Relaxed structures: HfSiO4

One point defect at a time was put into HfSiO4: O vacancy; Hf vacancy; Si-on-Hf antisite. The perfect cell has 24 atoms. Its lattice was held, and the atoms relaxed.

A neutral O vacancy in HfSiO4 (F-43m), 24-atom cell, relaxed in PBE (VASP):
{"group": "R3m", "cell": {"a": 11.659, "c": 14.28}, "sites": [["Hf", "3a", 0, 0, 0.512], ["Hf", "9b", 0.0042, 0.5021, 0.4993], ["O", "9b", 0.0764, 0.1528, 0.7766], ["O", "9b", 0.1685, 0.337, 0.9704], ["O", "9b", 0.1794, 0.0897, 0.4642], ["O", "18c", 0.014, 0.2588, 0.1226], ["Si", "3a", 0, 0, 0.7286], ["Si", "9b", 0.1677, 0.3354, 0.0855]]}

A neutral Hf vacancy in HfSiO4 (F-43m), 24-atom cell, spin-polarized, relaxed in PBE (VASP):
23
Lattice="0 0 -8.2444 -5.8297 5.8297 0 5.8297 5.8297 0" pbc="T T T"
Hf -2.895 3.017 -8.206
Hf -2.814 8.593 -8.229
O 1.34 2.473 -7.271
O -1.293 3.041 -7.12
O 1.349 8.998 -7.08
O -1.301 8.599 -7.023
Si 0.091 2.861 -6.275
Si 0.034 8.865 -6.116
O 0.723 4.266 -5.682
O -0.149 1.696 -5.157
O -0.2 10.223 -5.237
O 0.44 7.59 -5.141
Hf 5.598 5.932 -4.061
O -2.127 5.716 -3.543
O 3.999 5.904 -2.968
O -4.533 5.893 -2.839
O 1.316 5.506 -2.439
Si -3.038 5.818 -2.166
Si 2.826 5.814 -1.836
O -2.719 7.147 -1.27
O -2.906 4.515 -1.192
O 2.886 7.185 -0.952
O 3.03 4.487 -0.895

A neutral Si-on-Hf antisite in HfSiO4 (F-43m), 24-atom cell, relaxed in PBE (VASP):
{"group": "P-43m", "cell": {"a": 8.244}, "sites": [["Hf", "3d", 0, 0, 0.5], ["O", "4e", 0.3825, 0.3825, 0.6175], ["O", "12i", 0.1453, 0.1453, 0.6241], ["Si", "1b", 0.5, 0.5, 0.5], ["Si", "4e", 0.2644, 0.2644, 0.7356]]}
